Relaxed structures: VGe3

One point defect at a time was put into VGe3: V vacancy; Ge vacancy; V-on-Ge antisite. The perfect cell has 32 atoms. Its lattice was held, and the atoms relaxed.

A neutral Ge vacancy in VGe3 (Pm-3n), 32-atom cell, spin-polarized, relaxed in PBEsol (GPAW):
{"group": "I-4m2", "cell": {"a": 10.029, "c": 10.029}, "sites": [["Ge", "2a", 0, 0, 0], ["Ge", "2b", 0, 0, 0.5], ["Ge", "2c", 0, 0.5, 0.25], ["Ge", "4e", 0, 0, 0.2498], ["Ge", "4f", 0, 0.5, 0.5333], ["Ge", "16j", 0.1239, 0.2658, 0.631], ["Ge", "16j", 0.1252, 0.261, 0.123], ["V", "8i", 0, 0.2354, 0.8804], ["V", "8i", 0, 0.239, 0.3724]]}

A neutral V-on-Ge antisite in VGe3 (Pm-3n), 32-atom cell, spin-polarized, relaxed in PBEsol (GPAW) (doubtful):
{"group": "I-4m2", "cell": {"a": 10.029, "c": 10.029}, "sites": [["Ge", "2a", 0, 0, 0], ["Ge", "2b", 0, 0, 0.5], ["Ge", "2c", 0, 0.5, 0.25], ["Ge", "4e", 0, 0, 0.2495], ["Ge", "4f", 0, 0.5, 0.5049], ["Ge", "16j", 0.1228, 0.2698, 0.6248], ["Ge", "16j", 0.1256, 0.2579, 0.124], ["V", "2d", 0, 0.5, 0.75], ["V", "8i", 0, 0.2368, 0.8781], ["V", "8i", 0, 0.2394, 0.3699]]}
